Relaxed structures: SiO2

Films of SiO2 with (0001) faces were cut to different thicknesses. Each has the bulk's composition, and bare surfaces. The in-plane lattice was held at the bulk's, and all atoms relaxed.

The (0001) surface of SiO2 (P3121), 12.7 Å film, relaxed in PBEsol (Quantum ESPRESSO):
21
Lattice="4.9479 0 0 -2.4739 4.285 0 0 0 25.2104" pbc="T T F"
O 3.249 2.563 6.697
Si 1.989 2.399 7.531
O 0.937 3.544 7.917
O 1.485 1.056 8.301
Si -0.124 4.138 8.975
O -1.148 3.023 9.597
O 3.205 0.495 10.218
Si 3.74 1.911 10.799
O 0.268 1.703 11.433
O 2.738 2.457 11.956
Si 1.274 2.207 12.605
O 0.759 3.6 13.255
O 1.341 1.083 13.777
Si -0.215 4.194 14.411
O -1.174 3.023 14.992
O 3.192 0.517 15.613
Si 3.646 1.962 16.235
O 0.172 1.814 16.909
O 2.601 2.584 17.293
Si 1.083 2.922 17.679
O 0.595 4.095 18.513

The (0001) surface of SiO2 (P3121), 16.4 Å film, relaxed in PBEsol (Quantum ESPRESSO):
27
Lattice="4.9479 0 0 -2.4739 4.285 0 0 0 28.8454" pbc="T T F"
O 3.168 2.636 6.7
Si 1.907 2.472 7.534
O 0.854 3.617 7.92
O 1.403 1.129 8.305
Si -0.206 4.212 8.979
O -1.23 3.097 9.601
O 3.126 0.568 10.22
Si 3.664 1.983 10.801
O 0.195 1.774 11.427
O 2.667 2.524 11.965
Si 1.199 2.271 12.605
O 0.678 3.659 13.258
O 1.262 1.141 13.77
Si 2.209 0 14.423
O -1.212 3.144 15.076
O 3.151 0.626 15.588
Si 3.672 2.014 16.24
O 0.193 1.761 16.88
O 2.669 2.511 17.418
Si 1.19 2.302 18.044
O 0.652 3.717 18.626
O 1.244 1.188 19.244
Si 2.268 0.073 19.866
O -1.071 3.156 20.54
O 3.328 0.668 20.926
Si -0.567 1.813 21.311
O 0.694 1.649 22.145
